V8Mn15B6 (Fm-3m)

The starting structure is that of Mn23C6 (Fm-3m), with the Mn on one of its sites replaced by V, and C replaced by B.

VASP relaxed the atoms and the lattice in PBE, with PBE PAW potentials (B, V_pv, Mn_pv), a 520 eV cutoff, Gaussian smearing of 0.1 eV and 4×4×4 k-points along the computed cell's own vectors. The spins are collinear and spin–orbit coupling is left out, so no moment has an orbital part. An atom's moment is the part within a sphere round it, so the atoms' moments needn't add up to the cell's. In a test, such moments on V to Ni lay typically 0.2 to 0.4 μB from measured ordered moments.

Computing times, on virtual CPUs of a shared server
Method | k-points | Work | Runs | Total CPU time
PBE (VASP) | 4×4×4 | 1 cell of 29 atoms, relaxed | 3 | 2.5 h
A total includes any relaxation, mostly from another method's geometry, and further runs for band edges, spin states, other properties or references, whose cells and meshes can differ.

The PBE formation energy is against the pure elements, each relaxed by the same method, and has no fitted corrections. In a test on known compounds, such values lay typically 0.05 eV per atom from measured enthalpies, and over 0.18 in one case of ten. It doesn't show whether the crystal is stable against other compounds.

The crystal is cubic, Fm-3m (No. 225), with a = 10.694 Å. These and the sites are of the conventional cell, and the computed one has 29 atoms.

Element | Site | Position | Spin moment in PBE (μB)
B | 24e | 0, 0, 0.2315 | 0.00
V | 32f | 0.1230, 0.1230, 0.1230 | 0.00
Mn | 4b | 0, 0, 1/2 | 1.60
Mn | 8c | 1/4, 1/4, 1/4 | 0.00
Mn | 48i | 0, 0.1669, 0.3331 | −0.08

Property | Method and value
Net spin moment of the 29-atom cell | PBE gives 0.72 μB
Formation energy | PBE gives −0.242 eV/atom
Volume | PBE gives 10.54 Å³ per atom

In PBE the state given has parallel spins, and no gap or one of under 0.1 eV. Its spins started with sizes of 2.5 μB on V and 4 μB on Mn. The crystal was relaxed from a start with parallel spins. No other order was tried, so the true one is left open. The relaxation kept the symmetry of the atoms and their starting spins. Any distortions of under 0.02 Å were then averaged out.